Relaxed structures: MnCr2O4

One point defect at a time was put into MnCr2O4: Mn vacancy; Cr-on-Mn antisite. The perfect cell has 28 atoms. Its lattice was held, and the atoms relaxed.

A neutral Mn vacancy in MnCr2O4 (Fd-3m), 28-atom cell, spin-polarized, relaxed in PBE (VASP):
{"group": "P-4m2", "cell": {"a": 5.984, "c": 8.462}, "sites": [["Cr", "4j", 0, 0.2485, 0.8727], ["Cr", "4k", 0.2462, 0.5, 0.6246], ["Mn", "1b", 0.5, 0.5, 0], ["Mn", "2g", 0, 0.5, 0.2545], ["O", "4j", 0, 0.2226, 0.1132], ["O", "4j", 0, 0.2926, 0.6481], ["O", "4k", 0.2235, 0.5, 0.8639], ["O", "4k", 0.2761, 0.5, 0.3899]]}

A neutral Cr-on-Mn antisite in MnCr2O4 (Fd-3m), 28-atom cell, spin-polarized, relaxed in PBE (VASP):
{"group": "P-4m2", "cell": {"a": 5.984, "c": 8.462}, "sites": [["Cr", "1d", 0, 0, 0.5], ["Cr", "4j", 0, 0.25, 0.8749], ["Cr", "4k", 0.25, 0.5, 0.6248], ["Mn", "1b", 0.5, 0.5, 0], ["Mn", "2g", 0, 0.5, 0.2503], ["O", "4j", 0, 0.2236, 0.1113], ["O", "4j", 0, 0.2747, 0.6371], ["O", "4k", 0.2231, 0.5, 0.8613], ["O", "4k", 0.2773, 0.5, 0.3881]]}
